Computed properties of Zn2GaNO2 (Cmc21)

The starting structure is a calculated one from the Alexandria database (agm004751227).

Our DFT code relaxed the cell in HSE06, with our DFT code's soft PAW datasets, plane waves to 420 eV, Gaussian smearing of 0.02 eV. A copy was also relaxed with r2SCAN (our DFT code) and the machine-learned potential SevenNet-0.

Computing times, on virtual CPUs of a shared AMD EPYC server
Method | k-points | One run
HSE06 (our DFT code) | 5×5×5 | 1.9 min on 2 CPUs
HSE06 (VASP) | 3×3×3 | not given
r2SCAN (our DFT code) | 5×5×5 | 49 s on 1 CPU
r2SCAN+D4 (our DFT code) | 5×5×5 | 35 s on 1 CPU
HISS (our DFT code) | 3×3×3 | 65 s on 1 CPU
SevenNet-0 | n/a | under 1 s on 1 CPU
One run is the wall time to compute the 12-atom cell from scratch, at fixed geometry with those k-points, plus any analysis of its bands, orbitals and charges, which differs between methods. Semilocal runs correct the energies, forces and stresses of HSE06 (VASP) and HISS (our DFT code) for a coarse k-mesh, and a single run's time leaves them out.

Property | Method and value
Band gap (eV) | HSE06 gives 2.60, r2SCAN gives 1.57
Formation energy (eV/atom) | HSE06 gives −1.199, r2SCAN gives −1.295, SevenNet-0 gives −1.146
Volume per atom (Å³) | HSE06 gives 11.79, r2SCAN gives 11.70, SevenNet-0 gives 12.24
Bulk modulus (GPa) | SevenNet-0 gives 139
Harmonic-mean electron mass (m_e) | r2SCAN gives 0.184
Harmonic-mean hole mass (m_e) | r2SCAN gives 0.66

In HSE06 the gap is direct; the valence edge is mainly N p and O p; the conduction edge is mainly Zn s, O s and N s. The hybrid HISS in our DFT code disagrees on the band gap, giving 3.45 eV. VdW-DF3-opt1 in the program Quantum ESPRESSO disagrees on the harmonic-mean hole mass, giving 0.44 m_e.

At 0 K, PBEsol in our DFT code finds no imaginary vibration at the zone centre.

Orthorhombic, Cmc21 (No. 36), with a = 9.638 Å, b = 5.608 Å, c = 5.235 Å
N 4a (0, 0.344, 0.367)
O 8b (0.340, 0.327, 0.389)
Zn 8b (0.339, 0.329, 0.000)
Ga 4a (0, 0.345, 0.006)

Zn has 1 N at 1.96 and 3 O at 2.02 to 2.04 Å; Ga has 2 N at 1.89 and 2 O at 1.91 Å.